Relaxed structures: PbCd3Se3Te

In PbCd3Se3Te, one Te atom in 4 was replaced by As, Sb or I. All runs used one cell of 32 atoms, in which the atoms and the lattice relaxed.

PbCd3Se3Te (Pmm2), relaxed in r2SCAN:
{"group": "Pmm2", "cell": {"a": 4.477, "b": 9.15, "c": 6.444}, "sites": [["Cd", "1d", 0.5, 0.5, 0.4678], ["Cd", "2g", 0, 0.2557, 0.0072], ["Pb", "1c", 0.5, 0, 0.511], ["Se", "1a", 0, 0, 0.8028], ["Se", "2h", 0.5, 0.262, 0.2342], ["Te", "1b", 0, 0.5, 0.7357]]}

As substituting for Te in PbCd3Se3Te (Pmm2), 1 in 4, relaxed in r2SCAN:
{"group": "Fmm2", "cell": {"a": 17.803, "b": 18.16, "c": 12.831}, "sites": [["As", "4a", 0, 0, 0.3816], ["Cd", "8c", 0, 0.1125, 0.2587], ["Cd", "8c", 0, 0.1237, 0.746], ["Cd", "8d", 0.1145, 0, 0.5051], ["Cd", "8d", 0.1257, 0, 0.0164], ["Cd", "16e", 0.2499, 0.1214, 0.7446], ["Pb", "16e", 0.1248, 0.2496, 0.9961], ["Se", "8b", 0.25, 0.25, 0.3493], ["Se", "8c", 0, 0.2484, 0.3506], ["Se", "16e", 0.1232, 0.1194, 0.1343], ["Se", "16e", 0.1247, 0.1182, 0.6302], ["Te", "4a", 0, 0, 0.8811], ["Te", "8d", 0.2486, 0, 0.3824]]}

As substituting for Te in PbCd3Se3Te (Pmm2), 1 in 4, relaxed in PBEsol:
{"group": "Fmm2", "cell": {"a": 17.644, "b": 18.006, "c": 12.714}, "sites": [["As", "4a", 0, 0, 0.3817], ["Cd", "8c", 0, 0.1127, 0.2584], ["Cd", "8c", 0, 0.1236, 0.7462], ["Cd", "8d", 0.115, 0, 0.5053], ["Cd", "8d", 0.1257, 0, 0.0159], ["Cd", "16e", 0.25, 0.1215, 0.2448], ["Pb", "16e", 0.1247, 0.2498, 0.9963], ["Se", "8b", 0.25, 0.25, 0.3495], ["Se", "8c", 0, 0.2483, 0.3501], ["Se", "16e", 0.1231, 0.1195, 0.1341], ["Se", "16e", 0.1247, 0.118, 0.6303], ["Te", "4a", 0, 0, 0.8809], ["Te", "8d", 0.2485, 0, 0.3823]]}

As substituting for Te in PbCd3Se3Te (Pmm2), 1 in 4, relaxed in HSE06:
{"group": "Fmm2", "cell": {"a": 17.953, "b": 18.136, "c": 12.82}, "sites": [["As", "4a", 0, 0, 0.3815], ["Cd", "8c", 0, 0.1127, 0.2578], ["Cd", "8c", 0, 0.1238, 0.7456], ["Cd", "8d", 0.1149, 0, 0.5027], ["Cd", "8d", 0.1257, 0, 0.0148], ["Cd", "16e", 0.2497, 0.1219, 0.7446], ["Pb", "16e", 0.1246, 0.2498, 0.9966], ["Se", "8b", 0.25, 0.25, 0.3521], ["Se", "8c", 0, 0.2487, 0.353], ["Se", "16e", 0.1237, 0.1198, 0.1339], ["Se", "16e", 0.1246, 0.1184, 0.6302], ["Te", "4a", 0, 0, 0.8812], ["Te", "8d", 0.2491, 0, 0.382]]}

Sb substituting for Te in PbCd3Se3Te (Pmm2), 1 in 4, relaxed in r2SCAN:
{"group": "Fmm2", "cell": {"a": 17.82, "b": 18.267, "c": 12.931}, "sites": [["Cd", "8c", 0, 0.1194, 0.249], ["Cd", "8c", 0, 0.1214, 0.747], ["Cd", "8d", 0.1192, 0, 0.5155], ["Cd", "8d", 0.1267, 0, 0.0155], ["Cd", "16e", 0.2486, 0.1223, 0.2468], ["Pb", "16e", 0.124, 0.2487, 0.4947], ["Sb", "4a", 0, 0, 0.3788], ["Se", "8b", 0.25, 0.25, 0.3513], ["Se", "8c", 0, 0.2492, 0.8474], ["Se", "16e", 0.1251, 0.1207, 0.1296], ["Se", "16e", 0.1259, 0.1187, 0.6345], ["Te", "4a", 0, 0, 0.8831], ["Te", "8d", 0.2476, 0, 0.3819]]}

Sb substituting for Te in PbCd3Se3Te (Pmm2), 1 in 4, relaxed in PBEsol:
{"group": "Fmm2", "cell": {"a": 17.695, "b": 18.099, "c": 12.788}, "sites": [["Cd", "8c", 0, 0.1194, 0.2494], ["Cd", "8c", 0, 0.1214, 0.7467], ["Cd", "8d", 0.12, 0, 0.5142], ["Cd", "8d", 0.1264, 0, 0.0152], ["Cd", "16e", 0.2488, 0.1222, 0.2469], ["Pb", "16e", 0.1241, 0.2489, 0.4951], ["Sb", "4a", 0, 0, 0.3796], ["Se", "8b", 0.25, 0.25, 0.3513], ["Se", "8c", 0, 0.2492, 0.8477], ["Se", "16e", 0.125, 0.1206, 0.1302], ["Se", "16e", 0.1258, 0.1187, 0.6342], ["Te", "4a", 0, 0, 0.8827], ["Te", "8d", 0.2482, 0, 0.3818]]}

Sb substituting for Te in PbCd3Se3Te (Pmm2), 1 in 4, relaxed in HSE06:
{"group": "Fmm2", "cell": {"a": 17.524, "b": 18.445, "c": 13.106}, "sites": [["Cd", "8c", 0, 0.1204, 0.2463], ["Cd", "8c", 0, 0.1225, 0.7523], ["Cd", "8d", 0.1163, 0, 0.5257], ["Cd", "8d", 0.1292, 0, 0.0148], ["Cd", "16e", 0.2472, 0.1222, 0.2464], ["Pb", "16e", 0.1253, 0.2479, 0.494], ["Sb", "4a", 0, 0, 0.3742], ["Se", "8b", 0.25, 0.25, 0.3469], ["Se", "8c", 0, 0.2496, 0.3488], ["Se", "16e", 0.1249, 0.1186, 0.6368], ["Se", "16e", 0.1251, 0.1203, 0.1256], ["Te", "4a", 0, 0, 0.8836], ["Te", "8d", 0.241, 0, 0.3807]]}

I substituting for Te in PbCd3Se3Te (Pmm2), 1 in 4, relaxed in r2SCAN:
{"group": "Fmm2", "cell": {"a": 18.106, "b": 18.356, "c": 12.939}, "sites": [["Cd", "8c", 0, 0.1216, 0.7476], ["Cd", "8c", 0, 0.1327, 0.2317], ["Cd", "8d", 0.1256, 0, 0.0141], ["Cd", "8d", 0.1346, 0, 0.5275], ["Cd", "16e", 0.2493, 0.1234, 0.7464], ["I", "4a", 0, 0, 0.3817], ["Pb", "16e", 0.1255, 0.2495, 0.9932], ["Se", "8b", 0.25, 0.25, 0.3506], ["Se", "8c", 0, 0.2494, 0.851], ["Se", "16e", 0.1242, 0.1207, 0.6345], ["Se", "16e", 0.1267, 0.1182, 0.1328], ["Te", "4a", 0, 0, 0.8834], ["Te", "8d", 0.2493, 0, 0.3809]]}

I substituting for Te in PbCd3Se3Te (Pmm2), 1 in 4, relaxed in PBEsol:
{"group": "Fmm2", "cell": {"a": 17.899, "b": 18.106, "c": 12.891}, "sites": [["Cd", "8c", 0, 0.1211, 0.7481], ["Cd", "8c", 0, 0.1315, 0.2324], ["Cd", "8d", 0.1257, 0, 0.0141], ["Cd", "8d", 0.1335, 0, 0.5268], ["Cd", "16e", 0.2493, 0.1227, 0.7464], ["I", "4a", 0, 0, 0.3827], ["Pb", "16e", 0.1258, 0.2496, 0.9926], ["Se", "8b", 0.25, 0.25, 0.3496], ["Se", "8c", 0, 0.2496, 0.8509], ["Se", "16e", 0.1241, 0.121, 0.6347], ["Se", "16e", 0.1269, 0.1186, 0.1326], ["Te", "4a", 0, 0, 0.8845], ["Te", "8d", 0.2491, 0, 0.3818]]}

I substituting for Te in PbCd3Se3Te (Pmm2), 1 in 4, relaxed in HSE06:
{"group": "Fmm2", "cell": {"a": 18.11, "b": 18.337, "c": 13.023}, "sites": [["Cd", "8c", 0, 0.1213, 0.7475], ["Cd", "8c", 0, 0.133, 0.2314], ["Cd", "8d", 0.1254, 0, 0.0141], ["Cd", "8d", 0.1346, 0, 0.5276], ["Cd", "16e", 0.2497, 0.1232, 0.7466], ["I", "4a", 0, 0, 0.3825], ["Pb", "16e", 0.1256, 0.2499, 0.9925], ["Se", "8b", 0.25, 0.25, 0.3511], ["Se", "8c", 0, 0.2494, 0.8513], ["Se", "16e", 0.1245, 0.1206, 0.6349], ["Se", "16e", 0.1266, 0.1187, 0.1322], ["Te", "4a", 0, 0, 0.8836], ["Te", "8d", 0.2492, 0, 0.3816]]}
